Relaxed structures: ZnSnBi2

Films of ZnSnBi2 with (11-20) faces were cut to different thicknesses. Each has the bulk's composition, and bare surfaces. Indices refer to the conventional cell of the ordered crystal (R3m). The in-plane lattice was held at the bulk's, and all atoms relaxed.

The (11-20) surface of ZnSnBi2 (R3m), 4.7 Å film, relaxed in PBE (VASP):
8
Lattice="8.0138 -0.0003 0 -2.7375 7.6373 0 0 0 15.342" pbc="T T F"
Bi 6.623 1.258 6.052
Bi 0.999 4.785 6.371
Sn 1.589 7.56 7.167
Zn 6.666 3.58 7.5
Zn 5.298 7.399 7.842
Sn 2.958 3.741 8.175
Bi 2.368 0.966 8.971
Bi 5.255 5.077 9.29

The (11-20) surface of ZnSnBi2 (R3m), 7.0 Å film, relaxed in PBE (VASP):
12
Lattice="8.0138 -0.0003 0 -2.7375 7.6373 0 0 0 17.684" pbc="T T F"
Bi 6.837 0.999 6.217
Bi 1.278 4.701 6.299
Zn -1.171 3.582 7.156
Sn 1.622 7.456 7.237
Zn 7.131 0.274 8.842
Bi 2.089 0.978 8.842
Sn 2.616 4.014 8.842
Bi 5.379 5.168 8.842
Sn 1.622 7.456 10.447
Zn -1.171 3.582 10.528
Bi 1.278 4.701 11.385
Bi 6.837 0.999 11.467

The (11-20) surface of ZnSnBi2 (R3m), 9.4 Å film, relaxed in PBE (VASP):
16
Lattice="8.0138 -0.0003 0 -2.7375 7.6373 0 0 0 20.026" pbc="T T F"
Bi 6.799 0.979 6.112
Bi 1.289 4.685 6.327
Sn 1.586 7.507 7.032
Zn -1.134 3.524 7.144
Zn 7.439 0.093 8.665
Sn 2.725 3.951 8.822
Bi 2.307 0.95 8.89
Bi 5.47 5.041 8.928
Bi 6.839 1.222 11.098
Bi 0.938 4.768 11.136
Sn 4.093 0.133 11.204
Zn 6.071 3.912 11.361
Zn -2.503 7.342 12.882
Sn 2.955 3.688 12.994
Bi 2.658 0.866 13.699
Bi 5.431 4.797 13.914
